Relaxed structures: TaTiRu2

Biaxial strain was applied to TaTiRu2 in the (010) plane. Positive strain is tensile. Indices refer to the conventional cell of the ordered crystal (Pmma). On the tetragonal axes of the simpler crystal in which Ti and Ta aren't told apart, (010) is of the type {110}. The atoms and the rest of the lattice relaxed, so that the only stress is the imposed one.

TaTiRu2 (Pmma), relaxed in r2SCAN (VASP):
{"group": "Pmma", "cell": {"a": 4.419, "b": 4.409, "c": 6.32}, "sites": [["Ru", "2e", 0.25, 0, 0.6442], ["Ru", "2f", 0.25, 0.5, 0.3538], ["Ta", "2f", 0.25, 0.5, 0.8613], ["Ti", "2e", 0.25, 0, 0.1418]]}

TaTiRu2 (Pmma), relaxed in PBEsol (VASP):
{"group": "Pmma", "cell": {"a": 4.388, "b": 4.377, "c": 6.258}, "sites": [["Ru", "2e", 0.25, 0, 0.6432], ["Ru", "2f", 0.25, 0.5, 0.3547], ["Ta", "2f", 0.25, 0.5, 0.8627], ["Ti", "2e", 0.25, 0, 0.1404]]}

TaTiRu2 (Pmma), +0.5% biaxial strain in the (010) plane, relaxed in r2SCAN (VASP):
{"group": "Pmma", "cell": {"a": 4.44, "b": 4.392, "c": 6.351}, "sites": [["Ru", "2e", 0.25, 0, 0.6443], ["Ru", "2f", 0.25, 0.5, 0.3534], ["Ta", "2f", 0.25, 0.5, 0.8611], ["Ti", "2e", 0.25, 0, 0.1421]]}

TaTiRu2 (Pmma), +0.5% biaxial strain in the (010) plane, relaxed in PBEsol (VASP):
{"group": "Pmma", "cell": {"a": 4.41, "b": 4.36, "c": 6.289}, "sites": [["Ru", "2e", 0.25, 0, 0.6433], ["Ru", "2f", 0.25, 0.5, 0.3542], ["Ta", "2f", 0.25, 0.5, 0.8626], ["Ti", "2e", 0.25, 0, 0.1407]]}

TaTiRu2 (Pmma), +1% biaxial strain in the (010) plane, relaxed in r2SCAN (VASP):
{"group": "Pmma", "cell": {"a": 4.463, "b": 4.374, "c": 6.383}, "sites": [["Ru", "2e", 0.25, 0, 0.6444], ["Ru", "2f", 0.25, 0.5, 0.353], ["Ta", "2f", 0.25, 0.5, 0.861], ["Ti", "2e", 0.25, 0, 0.1423]]}

TaTiRu2 (Pmma), +1% biaxial strain in the (010) plane, relaxed in PBEsol (VASP):
{"group": "Pmma", "cell": {"a": 4.432, "b": 4.343, "c": 6.32}, "sites": [["Ru", "2e", 0.25, 0, 0.6434], ["Ru", "2f", 0.25, 0.5, 0.3538], ["Ta", "2f", 0.25, 0.5, 0.8624], ["Ti", "2e", 0.25, 0, 0.141]]}

TaTiRu2 (Pmma), +1.5% biaxial strain in the (010) plane, relaxed in r2SCAN (VASP):
{"group": "Pmma", "cell": {"a": 4.485, "b": 4.358, "c": 6.415}, "sites": [["Ru", "2e", 0.25, 0, 0.6444], ["Ru", "2f", 0.25, 0.5, 0.3527], ["Ta", "2f", 0.25, 0.5, 0.861], ["Ti", "2e", 0.25, 0, 0.1425]]}

TaTiRu2 (Pmma), +1.5% biaxial strain in the (010) plane, relaxed in PBEsol (VASP):
{"group": "Pmma", "cell": {"a": 4.454, "b": 4.327, "c": 6.352}, "sites": [["Ru", "2e", 0.25, 0, 0.6434], ["Ru", "2f", 0.25, 0.5, 0.3534], ["Ta", "2f", 0.25, 0.5, 0.8623], ["Ti", "2e", 0.25, 0, 0.1412]]}

TaTiRu2 (Pmma), +1.5% biaxial strain in the (010) plane, other dimensions held, relaxed in r2SCAN (VASP):
{"group": "Pmma", "cell": {"a": 4.485, "b": 4.409, "c": 6.415}, "sites": [["Ru", "2e", 0.25, 0, 0.6454], ["Ru", "2f", 0.25, 0.5, 0.3521], ["Ta", "2f", 0.25, 0.5, 0.8602], ["Ti", "2e", 0.25, 0, 0.143]]}

TaTiRu2 (Pmma), +1.5% biaxial strain in the (010) plane, other dimensions held, relaxed in PBEsol (VASP):
{"group": "Pmma", "cell": {"a": 4.454, "b": 4.377, "c": 6.352}, "sites": [["Ru", "2e", 0.25, 0, 0.6444], ["Ru", "2f", 0.25, 0.5, 0.3529], ["Ta", "2f", 0.25, 0.5, 0.8616], ["Ti", "2e", 0.25, 0, 0.1418]]}
